Relaxed structures: Sn2Si6C7Ge

Biaxial strain was applied to Sn2Si6C7Ge in the (0001) plane. Positive strain is tensile. Indices refer to the conventional cell of the ordered crystal (P3m1). The atoms and the rest of the lattice relaxed, so that the only stress is the imposed one.

Sn2Si6C7Ge (P3m1), -1% biaxial strain in the (0001) plane, relaxed in PBEsol (VASP):
{"group": "P3m1", "cell": {"a": 3.224, "c": 22.775}, "sites": [["C", "1a", 0, 0, 0.2931], ["C", "1a", 0, 0, 0.5108], ["C", "1a", 0, 0, 0.7292], ["C", "1a", 0, 0, 0.9726], ["C", "1b", "1/3", "2/3", 0.6201], ["C", "1c", "2/3", "1/3", 0.4006], ["C", "1c", "2/3", "1/3", 0.8653], ["Ge", "1b", "1/3", "2/3", 0.1258], ["Si", "1a", 0, 0, 0.0557], ["Si", "1a", 0, 0, 0.3742], ["Si", "1a", 0, 0, 0.5936], ["Si", "1b", "1/3", "2/3", 0.7034], ["Si", "1c", "2/3", "1/3", 0.4838], ["Si", "1c", "2/3", "1/3", 0.9465], ["Sn", "1a", 0, 0, 0.8255], ["Sn", "1b", "1/3", "2/3", 0.2518]]}

Sn2Si6C7Ge (P3m1), -2% biaxial strain in the (0001) plane, relaxed in PBEsol (VASP):
{"group": "P3m1", "cell": {"a": 3.192, "c": 23.654}, "sites": [["C", "1a", 0, 0, 0.3047], ["C", "1a", 0, 0, 0.5149], ["C", "1a", 0, 0, 0.7256], ["C", "1a", 0, 0, 0.9609], ["C", "1b", "1/3", "2/3", 0.6204], ["C", "1c", "2/3", "1/3", 0.4086], ["C", "1c", "2/3", "1/3", 0.8572], ["Ge", "1b", "1/3", "2/3", 0.1385], ["Si", "1a", 0, 0, 0.0416], ["Si", "1a", 0, 0, 0.3826], ["Si", "1a", 0, 0, 0.5946], ["Si", "1b", "1/3", "2/3", 0.7005], ["Si", "1c", "2/3", "1/3", 0.4887], ["Si", "1c", "2/3", "1/3", 0.9356], ["Sn", "1a", 0, 0, 0.8183], ["Sn", "1b", "1/3", "2/3", 0.259]]}

Sn2Si6C7Ge (P3m1), -3% biaxial strain in the (0001) plane, relaxed in PBEsol (VASP):
{"group": "P3m1", "cell": {"a": 3.159, "c": 23.751}, "sites": [["C", "1a", 0, 0, 0.3054], ["C", "1a", 0, 0, 0.5153], ["C", "1a", 0, 0, 0.7256], ["C", "1a", 0, 0, 0.9608], ["C", "1b", "1/3", "2/3", 0.6206], ["C", "1c", "2/3", "1/3", 0.4093], ["C", "1c", "2/3", "1/3", 0.8573], ["Ge", "1b", "1/3", "2/3", 0.1382], ["Si", "1a", 0, 0, 0.0412], ["Si", "1a", 0, 0, 0.383], ["Si", "1a", 0, 0, 0.5946], ["Si", "1b", "1/3", "2/3", 0.7003], ["Si", "1c", "2/3", "1/3", 0.4889], ["Si", "1c", "2/3", "1/3", 0.9354], ["Sn", "1a", 0, 0, 0.8177], ["Sn", "1b", "1/3", "2/3", 0.2584]]}

Sn2Si6C7Ge (P3m1), -3% biaxial strain in the (0001) plane, other dimensions held, relaxed in PBEsol (VASP):
{"group": "P3m1", "cell": {"a": 3.159, "c": 22.086}, "sites": [["C", "1a", 0, 0, 0.2848], ["C", "1a", 0, 0, 0.5073], ["C", "1a", 0, 0, 0.731], ["C", "1a", 0, 0, 0.9806], ["C", "1b", "1/3", "2/3", 0.6193], ["C", "1c", "2/3", "1/3", 0.3946], ["C", "1c", "2/3", "1/3", 0.8712], ["Ge", "1b", "1/3", "2/3", 0.1276], ["Si", "1a", 0, 0, 0.065], ["Si", "1a", 0, 0, 0.3678], ["Si", "1a", 0, 0, 0.5922], ["Si", "1b", "1/3", "2/3", 0.7045], ["Si", "1c", "2/3", "1/3", 0.4799], ["Si", "1c", "2/3", "1/3", 0.954], ["Sn", "1a", 0, 0, 0.8293], ["Sn", "1b", "1/3", "2/3", 0.2429]]}
